Relaxed structures: VTaGe4

In VTaGe4, a fraction x of the Ta atoms was replaced by W. Every composition used one cell of 12 atoms with 2 of these sites, and the atoms and the lattice relaxed.

VTaGe4 (P-1), relaxed in r2SCAN (our DFT code):
{"group": "P-1", "cell": {"a": 3.323, "b": 4.782, "c": 6.642, "alpha": 110.24, "beta": 90.02, "gamma": 110.33}, "sites": [["Ge", "2i", 0.3375, 0.6753, 0.6778], ["Ge", "2i", 0.3385, 0.6774, 0.1601], ["Ta", "1b", 0, 0, 0.5], ["V", "1a", 0, 0, 0]]}

VTaGe4 (P-1), relaxed in PBEsol (our DFT code):
{"group": "P-1", "cell": {"a": 3.304, "b": 4.768, "c": 6.6, "alpha": 69.82, "beta": 89.97, "gamma": 69.73}, "sites": [["Ge", "2i", 0.3373, 0.3256, 0.6776], ["Ge", "2i", 0.339, 0.3224, 0.1602], ["Ta", "1b", 0, 0, 0.5], ["V", "1a", 0, 0, 0]]}

VTaGe4 (P-1), relaxed in N12 (VASP):
{"group": "P-1", "cell": {"a": 3.291, "b": 4.746, "c": 6.58, "alpha": 110.2, "beta": 90.02, "gamma": 110.28}, "sites": [["Ge", "2i", 0.3369, 0.6737, 0.6776], ["Ge", "2i", 0.338, 0.6765, 0.1594], ["Ta", "1b", 0, 0, 0.5], ["V", "1a", 0, 0, 0]]}

VTaGe4 (P-1), relaxed in r2SCAN+SOC (our DFT code):
{"group": "P-1", "cell": {"a": 3.321, "b": 4.78, "c": 6.645, "alpha": 110.25, "beta": 90.02, "gamma": 110.32}, "sites": [["Ge", "2i", 0.3375, 0.6754, 0.6778], ["Ge", "2i", 0.3384, 0.6773, 0.1601], ["Ta", "1b", 0, 0, 0.5], ["V", "1a", 0, 0, 0]]}

VTaGe4 (P-1), relaxed in HSE12 (our DFT code):
{"group": "P-1", "cell": {"a": 3.293, "b": 4.761, "c": 6.617, "alpha": 110.25, "beta": 90.02, "gamma": 110.22}, "sites": [["Ge", "2i", 0.3376, 0.6757, 0.6802], ["Ge", "2i", 0.3388, 0.6776, 0.1582], ["Ta", "1b", 0, 0, 0.5], ["V", "1a", 0, 0, 0]]}

VTaGe4 (P-1), relaxed in HSE06 (our DFT code):
{"group": "P-1", "cell": {"a": 3.304, "b": 4.772, "c": 6.628, "alpha": 110.24, "beta": 90.03, "gamma": 110.24}, "sites": [["Ge", "2i", 0.3375, 0.6755, 0.6795], ["Ge", "2i", 0.3388, 0.6778, 0.1587], ["Ta", "1b", 0, 0, 0.5], ["V", "1a", 0, 0, 0]]}

VTaGe4 (P-1), relaxed in optB88-vdW (CP2K):
{"group": "P-1", "cell": {"a": 3.381, "b": 4.891, "c": 6.758, "alpha": 69.83, "beta": 90.0, "gamma": 69.81}, "sites": [["Ge", "2i", 0.3388, 0.3226, 0.678], ["Ge", "2i", 0.3423, 0.3156, 0.1614], ["Ta", "1b", 0, 0, 0.5], ["V", "1a", 0, 0, 0]]}

V2TaWGe8 (P-1), relaxed in PBEsol (our DFT code):
{"group": "P-1", "cell": {"a": 4.729, "b": 6.583, "c": 6.632, "alpha": 104.39, "beta": 101.35, "gamma": 110.35}, "sites": [["Ge", "2i", 0.0005, 0.9211, 0.6755], ["Ge", "2i", 0.0012, 0.4166, 0.6756], ["Ge", "2i", 0.4845, 0.6637, 0.1625], ["Ge", "2i", 0.4853, 0.1595, 0.1621], ["Ta", "1h", 0.5, 0.5, 0.5], ["V", "2i", 0.0018, 0.2502, 0.002], ["W", "1f", 0.5, 0, 0.5]]}

V2TaWGe8 (P-1), relaxed in N12 (VASP):
{"group": "P-1", "cell": {"a": 4.707, "b": 6.565, "c": 6.607, "alpha": 104.41, "beta": 101.23, "gamma": 110.38}, "sites": [["Ge", "2i", 0.0008, 0.9212, 0.6756], ["Ge", "2i", 0.0016, 0.4166, 0.6755], ["Ge", "2i", 0.4849, 0.6637, 0.1618], ["Ge", "2i", 0.4859, 0.1596, 0.1615], ["Ta", "1h", 0.5, 0.5, 0.5], ["V", "2i", 0.0019, 0.2503, 0.0022], ["W", "1f", 0.5, 0, 0.5]]}

V2TaWGe8 (P-1), relaxed in r2SCAN+SOC (our DFT code):
{"group": "P-1", "cell": {"a": 4.74, "b": 6.62, "c": 6.659, "alpha": 104.42, "beta": 101.11, "gamma": 110.41}, "sites": [["Ge", "2i", 0.0002, 0.4162, 0.6757], ["Ge", "2i", 0.0004, 0.079, 0.3244], ["Ge", "2i", 0.4849, 0.664, 0.1629], ["Ge", "2i", 0.4854, 0.1594, 0.1621], ["Ta", "1h", 0.5, 0.5, 0.5], ["V", "2i", 0.0018, 0.2503, 0.0022], ["W", "1f", 0.5, 0, 0.5]]}

V2TaWGe8 (P-1), relaxed in HSE12 (our DFT code):
{"group": "P-1", "cell": {"a": 4.718, "b": 6.576, "c": 6.621, "alpha": 104.42, "beta": 101.24, "gamma": 110.38}, "sites": [["Ge", "2i", 0.0009, 0.9222, 0.6771], ["Ge", "2i", 0.0016, 0.4164, 0.6772], ["Ge", "2i", 0.4828, 0.6634, 0.1618], ["Ge", "2i", 0.4836, 0.1582, 0.1608], ["Ta", "1h", 0.5, 0.5, 0.5], ["V", "2i", 0.0023, 0.2506, 0.0028], ["W", "1f", 0.5, 0, 0.5]]}

V2TaWGe8 (P-1), relaxed in HSE06 (our DFT code):
{"group": "P-1", "cell": {"a": 4.729, "b": 6.593, "c": 6.637, "alpha": 104.42, "beta": 101.24, "gamma": 110.38}, "sites": [["Ge", "2i", 0.0006, 0.9219, 0.6767], ["Ge", "2i", 0.0013, 0.4163, 0.6767], ["Ge", "2i", 0.4831, 0.6635, 0.1621], ["Ge", "2i", 0.4839, 0.1585, 0.1613], ["Ta", "1h", 0.5, 0.5, 0.5], ["V", "2i", 0.0022, 0.2505, 0.0026], ["W", "1f", 0.5, 0, 0.5]]}

V2TaWGe8 (P-1), relaxed in optB88-vdW (CP2K):
{"group": "P-1", "cell": {"a": 4.848, "b": 6.743, "c": 6.791, "alpha": 104.4, "beta": 101.42, "gamma": 110.35}, "sites": [["Ge", "2i", 0.0014, 0.5842, 0.3242], ["Ge", "2i", 0.0024, 0.0793, 0.324], ["Ge", "2i", 0.4799, 0.6632, 0.1642], ["Ge", "2i", 0.481, 0.1586, 0.1634], ["Ta", "1h", 0.5, 0.5, 0.5], ["V", "2i", 0.0016, 0.25, 0.0021], ["W", "1f", 0.5, 0, 0.5]]}

VWGe4 (started in C2/m), relaxed in N12 (VASP):
{"group": "P-1", "cell": {"a": 3.269, "b": 4.675, "c": 6.524, "alpha": 69.56, "beta": 90.0, "gamma": 69.54}, "sites": [["Ge", "2i", 0.3378, 0.3241, 0.1637], ["Ge", "2i", 0.338, 0.3239, 0.6742], ["V", "1a", 0, 0, 0], ["W", "1b", 0, 0, 0.5]]}

VWGe4 (started in C2/m), relaxed in HSE12 (our DFT code):
{"group": "P-1", "cell": {"a": 3.271, "b": 4.681, "c": 6.529, "alpha": 110.43, "beta": 90.01, "gamma": 110.44}, "sites": [["Ge", "2i", 0.3383, 0.6767, 0.6748], ["Ge", "2i", 0.3386, 0.6777, 0.1638], ["V", "1a", 0, 0, 0], ["W", "1b", 0, 0, 0.5]]}

VWGe4 (C2/m), relaxed in optB88-vdW (CP2K):
{"group": "C2/m", "cell": {"a": 9.018, "b": 3.353, "c": 6.697, "beta": 111.81}, "sites": [["Ge", "4i", 0.159, 0.5, 0.8341], ["Ge", "4i", 0.1603, 0.5, 0.3256], ["V", "2a", 0, 0, 0], ["W", "2c", 0, 0, 0.5]]}
